Relaxed structures: ScNbN2Br2

The amount of C in a sheet of ScNbN2Br2 was varied, by putting it in place of one N atom (site 2 of 2) in cells of 24 and 12 atoms. In each cell the atoms and the in-plane lattice relaxed.

A sheet of ScNbN2Br2, relaxed in PBEsol (VASP):
6
Lattice="3.4845 0 0 0 3.9994 0 0 0 18.7487" pbc="T T F"
Br 0 0 6.509
Nb 1.742 0 8.557
N 1.742 2 8.916
N 0 0 9.56
Sc 0 2 10.25
Br 1.742 2 12.232

C substituting for N (site 2 of 2) in a sheet of ScNbN2Br2, 12.5% C, spin-polarized, relaxed in PBEsol (VASP):
24
Lattice="0 -8.0495 0 6.9549 4.0248 0 0 0 18.7487" pbc="T T F"
Br 3.482 -4.003 6.502
Br 3.482 -0.022 6.502
Br 6.951 0.022 6.502
Br 6.951 4.003 6.502
Nb 1.739 -4.015 8.539
Nb 1.739 -0.01 8.539
Nb 5.216 -4.025 8.56
Nb 5.216 0 8.56
C 1.739 -6.037 8.861
N 5.214 -2.012 8.904
N 5.219 2.012 8.904
N 1.739 -2.012 8.956
N 3.489 -4.024 9.571
N 6.943 -4.025 9.571
N 3.489 0 9.571
N 6.943 0 9.571
Sc 0.002 -2.012 10.25
Sc 3.476 -2.012 10.25
Sc 6.933 -2.012 10.249
Sc 3.5 2.012 10.249
Br 1.739 -6.037 12.234
Br 1.739 -2.012 12.249
Br 5.207 -2.012 12.249
Br 5.225 2.012 12.249

C substituting for N (site 2 of 2) in a sheet of ScNbN2Br2, 25% C, spin-polarized, relaxed in PBEsol (VASP):
12
Lattice="-3.4864 4.0347 0 -3.4864 -4.0347 0 0 0 18.7487" pbc="T T F"
Br -3.486 0 6.494
Br 0 0 6.494
Nb -5.23 -0.021 8.539
Nb -1.743 0.021 8.539
C -1.743 -2.017 8.862
N -1.743 2.017 8.943
N -3.486 0 9.563
N 0 0 9.563
Sc -3.508 -2.017 10.268
Sc -3.465 2.017 10.268
Br -1.743 -2.017 12.248
Br -1.743 2.017 12.268
